Computed properties of TiGe2SiO8 (Pmmn)

TiGe2SiO8 was derived from SnGe2SiO8 (Imm2; itself made from SnO2 by substitution) by rearranging the Si and Ge atoms into a pattern of space group Pmmn, then replacing Sn by Ti.

Structure relaxed by r2SCAN in the program VASP. Also run on that structure: the hybrid HSE06 (VASP). Relaxed separately: PBEsol (GPAW).

Computing times, on virtual CPUs of a shared Intel Xeon server
Method | k-points | One run
r2SCAN (VASP) | 4×3×3 | not given
PBEsol (GPAW) | 4×3×3 | 3.5 min on 4 CPUs
SCAN (VASP) | 4×3×3 | not given
HSE06 (VASP) | 2×2×2 | not given
One run is the wall time to compute the 24-atom cell from scratch, at fixed geometry with those k-points, plus any analysis of its bands, orbitals and charges, which differs between methods.

The crystal is orthorhombic (Pmmn). Its primitive cell in POSCAR format:
TiGe2SiO8
1.0
0 0 5.71
0 6.2074 0
-6.2526 0 0
O Si Ge Ti
16 2 4 2
Direct
0.7408 0.697 0.5
0.2452 0.2075 0
0.2452 0.7925 0
0.7408 0.303 0.5
0.4878 0.5 0.1887
0.0108 0 0.6887
0.4878 0.5 0.8113
0.0108 0 0.3113
0.2534 0.7075 0.5
0.7578 0.197 0
0.7578 0.803 0
0.2534 0.2925 0.5
0.4858 0 0.6876
0.0128 0.5 0.1876
0.0128 0.5 0.8124
0.4858 0 0.3124
0.2468 0.5 0
0.2518 0 0.5
0.7468 0 0.5
0.0048 0 0
0.4938 0.5 0.5
0.7518 0.5 0
0.4947 0 0
0.0039 0.5 0.5

Ti has 6 O at 1.92 to 1.95 Å; Si has 6 O at 1.78 to 1.82 Å; Ge has 6 O at 1.87 to 1.95 Å.

Property | r2SCAN | HSE06 | PBEsol
Band gap (eV) | 2.18 | 3.46 | 1.64
Formation energy (eV/atom) | −2.453 | n/a | −2.291
Volume per atom (Å³) | 9.23 | n/a | 9.34
Harmonic-mean electron mass (m_e) | 1.170 | n/a | 0.936
Harmonic-mean hole mass (m_e) | 1.47 | n/a | 1.48

In r2SCAN the gap is direct in this ordered cell; the valence edge is mainly O p; the conduction edge is mainly Ti d.

At 0 K, the machine-learned potential MACE-MPA-0 finds no imaginary vibration at the zone centre.